Relaxed structures: Ge4SeTe3

In Ge4SeTe3, every Ge atom was replaced by Cd, Sn or Pb. Each began in the structure of Ge4SeTe3, and the atoms and the lattice relaxed within its symmetry.

Ge4SeTe3 (C2/m), unstable to distortion according to a learned potential, relaxed in LDA (SIESTA):
{"group": "C2/m", "cell": {"a": 13.645, "b": 4.117, "c": 7.111, "beta": 99.89}, "sites": [["Ge", "4i", 0.1186, 0, 0.3833], ["Ge", "4i", 0.1236, 0.5, 0.8644], ["Se", "2d", 0, 0.5, 0.5], ["Te", "2a", 0, 0, 0], ["Te", "4i", 0.2437, 0.5, 0.2489]]}

Cd4SeTe3 (C2/m), unstable to distortion according to a learned potential, relaxed in r2SCAN (VASP):
{"group": "C2/m", "cell": {"a": 14.122, "b": 4.22, "c": 7.366, "beta": 100.12}, "sites": [["Cd", "4i", 0.1167, 0, 0.3867], ["Cd", "4i", 0.1242, 0.5, 0.8589], ["Se", "2d", 0, 0.5, 0.5], ["Te", "2a", 0, 0, 0], ["Te", "4i", 0.2489, 0, 0.7442]]}

Cd4SeTe3 (C2/m), unstable to distortion according to a learned potential, relaxed in PBEsol (GPAW):
{"group": "C2/m", "cell": {"a": 13.906, "b": 4.15, "c": 7.229, "beta": 100.2}, "sites": [["Cd", "4i", 0.1167, 0, 0.386], ["Cd", "4i", 0.1243, 0.5, 0.8604], ["Se", "2d", 0, 0.5, 0.5], ["Te", "2a", 0, 0, 0], ["Te", "4i", 0.2495, 0.5, 0.255]]}

Cd4SeTe3 (C2/m), unstable to distortion according to a learned potential, relaxed in LDA (SIESTA):
{"group": "C2/m", "cell": {"a": 13.706, "b": 4.111, "c": 7.134, "beta": 100.07}, "sites": [["Cd", "4i", 0.1172, 0, 0.3855], ["Cd", "4i", 0.1245, 0.5, 0.8619], ["Se", "2d", 0, 0.5, 0.5], ["Te", "2a", 0, 0, 0], ["Te", "4i", 0.248, 0.5, 0.2538]]}

Sn4SeTe3 (C2/m), relaxed in r2SCAN (VASP):
{"group": "C2/m", "cell": {"a": 14.739, "b": 4.447, "c": 7.673, "beta": 99.84}, "sites": [["Se", "2d", 0, 0.5, 0.5], ["Sn", "4i", 0.1179, 0, 0.3836], ["Sn", "4i", 0.1239, 0.5, 0.8641], ["Te", "2a", 0, 0, 0], ["Te", "4i", 0.243, 0.5, 0.2482]]}

Sn4SeTe3 (C2/m), relaxed in LDA (SIESTA):
{"group": "C2/m", "cell": {"a": 14.522, "b": 4.379, "c": 7.558, "beta": 99.86}, "sites": [["Se", "2d", 0, 0.5, 0.5], ["Sn", "4i", 0.1182, 0, 0.3846], ["Sn", "4i", 0.1237, 0.5, 0.8629], ["Te", "2a", 0, 0, 0], ["Te", "4i", 0.2424, 0.5, 0.2479]]}

Pb4SeTe3 (C2/m), relaxed in r2SCAN (VASP):
{"group": "C2/m", "cell": {"a": 15.114, "b": 4.558, "c": 7.886, "beta": 99.97}, "sites": [["Pb", "4i", 0.1184, 0, 0.3841], ["Pb", "4i", 0.1235, 0.5, 0.863], ["Se", "2d", 0, 0.5, 0.5], ["Te", "2a", 0, 0, 0], ["Te", "4i", 0.2437, 0.5, 0.2485]]}

Pb4SeTe3 (C2/m), relaxed in PBEsol (GPAW):
{"group": "C2/m", "cell": {"a": 14.88, "b": 4.487, "c": 7.76, "beta": 99.96}, "sites": [["Pb", "4i", 0.1183, 0, 0.3848], ["Pb", "4i", 0.1235, 0.5, 0.8623], ["Se", "2d", 0, 0.5, 0.5], ["Te", "2a", 0, 0, 0], ["Te", "4i", 0.243, 0.5, 0.248]]}

Pb4SeTe3 (C2/m), relaxed in LDA (SIESTA):
{"group": "C2/m", "cell": {"a": 14.821, "b": 4.471, "c": 7.736, "beta": 99.98}, "sites": [["Pb", "4i", 0.1185, 0, 0.3848], ["Pb", "4i", 0.1236, 0.5, 0.8625], ["Se", "2d", 0, 0.5, 0.5], ["Te", "2a", 0, 0, 0], ["Te", "4i", 0.2429, 0.5, 0.2479]]}

Sn4SeTe3 (C2/m), held on the lattice of Ge4SeTe3, relaxed in r2SCAN (VASP):
{"group": "C2/m", "cell": {"a": 13.801, "b": 4.166, "c": 7.196, "beta": 99.93}, "sites": [["Se", "2d", 0, 0.5, 0.5], ["Sn", "4i", 0.1176, 0, 0.3867], ["Sn", "4i", 0.1235, 0.5, 0.8608], ["Te", "2a", 0, 0, 0], ["Te", "4i", 0.2411, 0.5, 0.2475]]}

Sn4SeTe3 (C2/m), held on the lattice of Ge4SeTe3, relaxed in PBEsol (GPAW):
{"group": "C2/m", "cell": {"a": 13.628, "b": 4.113, "c": 7.109, "beta": 99.96}, "sites": [["Se", "2d", 0, 0.5, 0.5], ["Sn", "4i", 0.1174, 0, 0.3883], ["Sn", "4i", 0.1235, 0.5, 0.8593], ["Te", "2a", 0, 0, 0], ["Te", "4i", 0.2402, 0.5, 0.2469]]}

Sn4SeTe3 (C2/m), held on the lattice of Ge4SeTe3, relaxed in LDA (SIESTA):
{"group": "C2/m", "cell": {"a": 13.649, "b": 4.118, "c": 7.115, "beta": 99.96}, "sites": [["Se", "2d", 0, 0.5, 0.5], ["Sn", "4i", 0.1181, 0, 0.3868], ["Sn", "4i", 0.1237, 0.5, 0.8609], ["Te", "2a", 0, 0, 0], ["Te", "4i", 0.241, 0.5, 0.2472]]}
